Relaxed structures: MnFeCo

Films of MnFeCo with (100) faces were cut to different thicknesses. Each has the bulk's composition, and bare surfaces. Indices refer to the conventional cell of the ordered crystal (Fmm2). The in-plane lattice was held at the bulk's, and all atoms relaxed.

MnFeCo (Fmm2), spin-polarized, relaxed in PBEsol (VASP):
{"group": "Fmm2", "cell": {"a": 2.731, "b": 3.952, "c": 11.931}, "sites": [["Co", "4a", 0, 0, 0.3334], ["Fe", "4a", 0, 0, 0.9999], ["Mn", "4a", 0, 0, 0.6667]]}

MnFeCo (Fmm2), spin-polarized, relaxed in PBE (SIESTA):
{"group": "Fmm2", "cell": {"a": 2.788, "b": 4.047, "c": 12.15}, "sites": [["Co", "4a", 0, 0, 0.3337], ["Fe", "4a", 0, 0, 0.9991], ["Mn", "4a", 0, 0, 0.6672]]}

The (100) surface of MnFeCo (Fmm2), 4.1 Å film, spin-polarized, relaxed in PBEsol (VASP):
9
Lattice="6.2843 0.0001 0 -1.2424 3.7511 0 0 0 15.7312" pbc="T T F"
Mn 1.967 0.651 6.41
Fe 5.634 1.866 6.52
Co 3.099 3.108 6.618
Fe 0.006 0.002 7.866
Co 3.831 1.269 7.866
Mn 1.214 2.483 7.866
Co 3.099 3.108 9.113
Fe 5.634 1.866 9.211
Mn 1.967 0.651 9.321

The (100) surface of MnFeCo (Fmm2), 4.1 Å film, spin-polarized, relaxed in PBE (SIESTA) (doubtful):
9
Lattice="6.4031 -0.0124 0 -1.2733 3.8445 0 0 0 15.7312" pbc="T T F"
Mn 2.006 0.664 6.143
Fe 5.592 1.852 6.508
Co 3.31 3.23 6.579
Fe 0.078 0.026 7.866
Co 3.754 1.243 7.866
Mn 1.273 2.555 7.866
Fe 5.592 1.852 9.223
Co 3.31 3.23 9.152
Mn 2.006 0.664 9.589

The (100) surface of MnFeCo (Fmm2), 5.5 Å film, spin-polarized, relaxed in PBEsol (VASP):
12
Lattice="6.2843 0.0001 0 -1.2424 3.7511 0 0 0 17.0968" pbc="T T F"
Mn 1.973 0.653 6.298
Fe -0.609 1.879 6.531
Co 3.05 3.091 6.642
Co 3.828 1.268 7.816
Fe 5.037 3.75 7.811
Mn 1.227 2.488 7.932
Mn 1.848 0.612 9.164
Fe 5.658 1.874 9.286
Co 3.206 3.143 9.281
Co 3.671 1.216 10.455
Fe 0.012 0.004 10.566
Mn 1.352 2.529 10.798

The (100) surface of MnFeCo (Fmm2), 5.5 Å film, spin-polarized, relaxed in PBE (SIESTA):
12
Lattice="6.4031 -0.0124 0 -1.2733 3.8445 0 0 0 17.0968" pbc="T T F"
Mn 1.993 0.66 6.253
Fe -0.623 1.927 6.498
Co 3.124 3.168 6.624
Co 3.887 1.287 7.789
Fe 5.12 3.829 7.802
Mn 1.252 2.548 7.91
Mn 1.889 0.626 9.187
Fe 5.757 1.907 9.295
Co 3.251 3.21 9.308
Co 3.761 1.246 10.473
Fe 0.013 0.004 10.599
Mn 1.357 2.582 10.843

The (100) surface of MnFeCo (Fmm2), 6.8 Å film, spin-polarized, relaxed in PBEsol (VASP):
15
Lattice="6.2843 0.0001 0 -1.2424 3.7511 0 0 0 18.4624" pbc="T T F"
Mn 1.971 0.653 6.303
Fe -0.613 1.878 6.514
Co 3.066 3.097 6.634
Fe 0.004 0.001 7.834
Co 3.814 1.263 7.833
Mn 1.232 2.49 7.867
Mn 1.887 0.625 9.231
Fe 5.654 1.873 9.231
Co 3.139 3.121 9.231
Fe 0.004 0.001 10.628
Co 3.814 1.263 10.63
Mn 1.232 2.49 10.596
Co 3.066 3.097 11.828
Fe -0.613 1.878 11.948
Mn 1.971 0.653 12.159

The (100) surface of MnFeCo (Fmm2), 6.8 Å film, spin-polarized, relaxed in PBE (SIESTA):
15
Lattice="6.4031 -0.0124 0 -1.2733 3.8445 0 0 0 18.4624" pbc="T T F"
Mn 1.987 0.658 6.152
Fe 5.659 1.874 6.441
Co 3.259 3.212 6.576
Fe 0.039 0.013 7.81
Co 3.824 1.266 7.797
Mn 1.282 2.558 7.841
Mn 1.923 0.637 9.231
Fe 5.71 1.891 9.231
Co 3.217 3.198 9.231
Mn 1.282 2.558 10.622
Fe 0.039 0.013 10.653
Co 3.824 1.266 10.666
Co 3.259 3.212 11.886
Fe 5.659 1.874 12.022
Mn 1.987 0.658 12.31
